Relaxed structures: Ta2WMoC4

One point defect at a time was put into Ta2WMoC4: Ta vacancy (site 1 of 2); W-on-Ta antisite (site 1 of 2). The perfect cell has 24 atoms. Its lattice was held, and the atoms relaxed.

Ta2WMoC4 (Amm2), relaxed in PBEsol:
{"group": "Amm2", "cell": {"a": 2.952, "b": 5.687, "c": 10.246}, "sites": [["C", "4d", 0, 0.241, 0.8341], ["C", "4e", 0.5, 0.2455, 0.0822], ["Mo", "2b", 0.5, 0, 0.7525], ["Ta", "2a", 0, 0, 0.5017], ["Ta", "2b", 0.5, 0, 0.2476], ["W", "2a", 0, 0, 0.9991]]}

A neutral Ta vacancy (site 1 of 2) in Ta2WMoC4 (Amm2), 24-atom cell, relaxed in PBEsol:
23
Lattice="0 -2.9524 -5.6866 5.1231 2.9522 -2.8432 5.1231 -2.9522 2.8432" pbc="T T T"
Ta 5.092 -2.949 -5.684
Mo 7.697 -1.476 -5.687
Ta 5.092 -0.003 -5.689
C 5.818 -4.419 -4.253
C 8.595 -2.872 -4.342
C 3.472 -3.033 -4.188
C 5.976 -1.493 -4.209
C 3.489 0.114 -4.141
Mo 2.579 -1.478 -2.92
W 5.102 -5.879 -2.841
W 5.102 -2.978 -2.845
Ta 7.718 -1.514 -2.807
W 5.148 0 -2.843
C 3.398 -2.941 -1.487
C 3.489 -0.114 -1.545
C 5.976 1.493 -1.477
C 5.818 -4.438 -1.433
C 0.869 -1.48 -1.415
C 5.992 -1.472 -1.428
C 8.521 -0.011 -1.356
Ta 5.178 -2.952 0
Ta 2.595 -1.438 -0.036
Mo 7.702 -1.475 0.076

A neutral W-on-Ta antisite (site 1 of 2) in Ta2WMoC4 (Amm2), 24-atom cell, relaxed in PBEsol:
24
Lattice="0 -2.9524 -5.6866 5.1231 2.9522 -2.8432 5.1231 -2.9522 2.8432" pbc="T T T"
W 0.003 -2.95 -5.687
Ta 5.129 -2.938 -5.689
W 2.538 -1.476 -5.687
Mo 7.703 -1.476 -5.687
Ta 5.129 -0.015 -5.684
C 8.538 -2.971 -4.3
C 5.988 -4.426 -4.222
C 3.415 -2.934 -4.23
C 5.967 -1.476 -4.24
C 3.409 -0.019 -4.228
C 5.965 1.474 -4.242
W 5.126 -2.955 -2.843
Mo 2.583 -1.479 -2.845
Ta 7.663 -1.49 -2.845
W 5.111 0 -2.843
C 5.988 -4.431 -1.465
C 3.424 -2.954 -1.475
C 3.409 0.019 -1.458
C 5.965 -1.474 -1.444
C 8.547 0.001 -1.368
C 5.967 1.476 -1.447
Ta 5.144 -2.952 0
Ta 2.54 -1.462 0.002
Mo 7.706 -1.474 0.002

A neutral W-on-Ta antisite (site 1 of 2) in Ta2WMoC4 (Amm2), 24-atom cell, relaxed in r2SCAN:
24
Lattice="0 -2.9715 -5.7025 5.1575 2.9715 -2.8512 5.1575 -2.9715 2.8512" pbc="T T T"
Ta 5.164 -2.951 -5.705
W 2.549 -1.486 -5.702
Mo 7.761 -1.486 -5.702
Ta 5.164 -0.021 -5.7
C 8.6 -2.987 -4.309
C 6.001 1.483 -4.255
C 6.024 -4.455 -4.233
C 3.442 -2.956 -4.245
C 6.004 -1.484 -4.249
C 3.435 -0.017 -4.242
W 5.16 -5.939 -2.852
W 5.16 -2.975 -2.851
Mo 2.606 -1.49 -2.854
Ta 7.705 -1.505 -2.853
W 5.14 0 -2.851
C 6.024 -4.459 -1.47
C 3.451 -2.973 -1.475
C 3.435 0.017 -1.461
C 6.004 1.484 -1.453
C 6.001 -1.483 -1.448
C 8.608 0.002 -1.376
Ta 5.185 -2.972 0
Ta 2.548 -1.466 0.002
Mo 7.763 -1.482 0.003
